SbAl5P3As3 (Cm)

This crystal was built from InAl5P3As3 (Cm; itself made from AlP by substitution) by replacing In by Sb.

VASP relaxed the cell in PBE, with PBE PAW potentials (Al, P, As, Sb), a 450 eV cutoff, Gaussian smearing of 0.02 eV. That geometry also served for r2SCAN (VASP). A copy was also relaxed with the machine-learned potential PET-MAD-S 1.6.

Computing times, on virtual CPUs of a shared server
Method | k-points | One run
PBE (VASP) | 6×4×6 | 2.6 min on 2 CPUs
r2SCAN (VASP) | 6×4×6 | 5.7 min on 4 CPUs
PET-MAD-S 1.6 | n/a | under 1 s on 1 CPU
One run is the wall time to compute the 12-atom cell from scratch, at fixed geometry with those k-points, plus any analysis of its bands, orbitals and charges, which differs between methods.

The formation energy's elemental references include orthorhombic P.

The crystal is monoclinic (Cm). Its primitive cell in POSCAR format:
SbAl5P3As3
1.0
0 3.9709 -0.0001
1.8053 -0.0001 -6.6394
-10.1785 -1.9855 -0.7226
Al P As Sb
5 3 3 1
Direct
0.0059 0.0537 0.0119
0.505 0.5655 0.0099
0.8302 0.4697 0.6605
0.6647 0.9792 0.3293
0.159 0.4726 0.3179
0.2768 0.5486 0.5535
0.1252 0.1151 0.2504
0.6246 0.6272 0.2492
0.4686 0.2089 0.9372
0.9514 0.6839 0.9028
0.7901 0.0975 0.5801
0.3486 0.9281 0.6971

At 0 K, PET-MAD-S 1.6 finds no imaginary vibration in a supercell of 48 atoms.

Property | PBE | PET-MAD-S 1.6 | r2SCAN
Band gap (eV) | 0.39 | n/a | 0.59
Formation energy (eV/atom) | −0.363 | −0.449 | n/a
Volume per atom (Å³) | 22.79 | 22.41 | n/a
Bulk modulus (GPa) | n/a | 64 | n/a
Harmonic-mean electron mass (m_e) | 0.448 | n/a | 0.449

In PBE the gap is indirect; the valence edge is mainly As p and P p. The tight-binding model GFN1-xTB disagrees on the volume per atom, giving 20.36 Å³.